Relaxed structures: ZrNb3Se8

Biaxial strain was applied to ZrNb3Se8 in the (0001) plane. Positive strain is tensile. The atoms and the rest of the lattice relaxed, so that the only stress is the imposed one.

ZrNb3Se8 (R-3m), -2.4% biaxial strain in the (0001) plane, relaxed in r2SCAN+rVV10 (VASP):
{"group": "R-3m", "cell": {"a": 6.948, "c": 19.49}, "sites": [["Nb", "9e", 0, 0.5, 0], ["Se", "6c", 0, 0, 0.2486], ["Se", "18h", 0.0067, 0.5034, 0.2473], ["Zr", "3a", 0, 0, 0]]}

ZrNb3Se8 (R-3m), -2.4% biaxial strain in the (0001) plane, relaxed in rev-vdW-DF2 (VASP):
{"group": "R-3m", "cell": {"a": 6.882, "c": 19.441}, "sites": [["Nb", "9e", 0, 0.5, 0], ["Se", "6c", 0, 0, 0.2469], ["Se", "18h", 0.0066, 0.5033, 0.2454], ["Zr", "3a", 0, 0, 0]]}

ZrNb3Se8 (R-3m), -1.2% biaxial strain in the (0001) plane, relaxed in r2SCAN+rVV10 (VASP):
{"group": "R-3m", "cell": {"a": 7.034, "c": 19.377}, "sites": [["Nb", "9e", 0, 0.5, 0], ["Se", "6c", 0, 0, 0.249], ["Se", "18h", 0.007, 0.5035, 0.2478], ["Zr", "3a", 0, 0, 0]]}

ZrNb3Se8 (R-3m), -1.2% biaxial strain in the (0001) plane, relaxed in rev-vdW-DF2 (VASP):
{"group": "R-3m", "cell": {"a": 6.967, "c": 19.345}, "sites": [["Nb", "9e", 0, 0.5, 0], ["Se", "6c", 0, 0, 0.2473], ["Se", "18h", 0.0068, 0.5034, 0.246], ["Zr", "3a", 0, 0, 0]]}

ZrNb3Se8 (R-3m), +1.2% biaxial strain in the (0001) plane, relaxed in r2SCAN+rVV10 (VASP):
{"group": "R-3m", "cell": {"a": 7.205, "c": 19.167}, "sites": [["Nb", "9e", 0, 0.5, 0], ["Se", "6c", 0, 0, 0.2498], ["Se", "18h", 0.0074, 0.5037, 0.2488], ["Zr", "3a", 0, 0, 0]]}

ZrNb3Se8 (R-3m), +1.2% biaxial strain in the (0001) plane, relaxed in rev-vdW-DF2 (VASP):
{"group": "R-3m", "cell": {"a": 7.136, "c": 19.121}, "sites": [["Nb", "9e", 0, 0.5, 0], ["Se", "6c", 0, 0, 0.2481], ["Se", "18h", 0.0073, 0.5037, 0.2469], ["Zr", "3a", 0, 0, 0]]}

ZrNb3Se8 (R-3m), +2.4% biaxial strain in the (0001) plane, relaxed in r2SCAN+rVV10 (VASP):
{"group": "R-3m", "cell": {"a": 7.29, "c": 19.049}, "sites": [["Nb", "9e", 0, 0.5, 0], ["Se", "6c", 0, 0, 0.2502], ["Se", "18h", 0.0076, 0.5038, 0.2492], ["Zr", "3a", 0, 0, 0]]}

ZrNb3Se8 (R-3m), +2.4% biaxial strain in the (0001) plane, relaxed in rev-vdW-DF2 (VASP):
{"group": "R-3m", "cell": {"a": 7.22, "c": 19.009}, "sites": [["Nb", "9e", 0, 0.5, 0], ["Se", "6c", 0, 0, 0.2485], ["Se", "18h", 0.0076, 0.5038, 0.2474], ["Zr", "3a", 0, 0, 0]]}

ZrNb3Se8 (R-3m), +2.4% biaxial strain in the (0001) plane, other dimensions held, relaxed in r2SCAN+rVV10 (VASP):
{"group": "R-3m", "cell": {"a": 7.29, "c": 19.281}, "sites": [["Nb", "9e", 0, 0.5, 0], ["Se", "6c", 0, 0, 0.251], ["Se", "18h", 0.0076, 0.5038, 0.2501], ["Zr", "3a", 0, 0, 0]]}

ZrNb3Se8 (R-3m), +2.4% biaxial strain in the (0001) plane, other dimensions held, relaxed in rev-vdW-DF2 (VASP):
{"group": "R-3m", "cell": {"a": 7.22, "c": 19.238}, "sites": [["Nb", "9e", 0, 0.5, 0], ["Se", "6c", 0, 0, 0.2494], ["Se", "18h", 0.0076, 0.5038, 0.2483], ["Zr", "3a", 0, 0, 0]]}
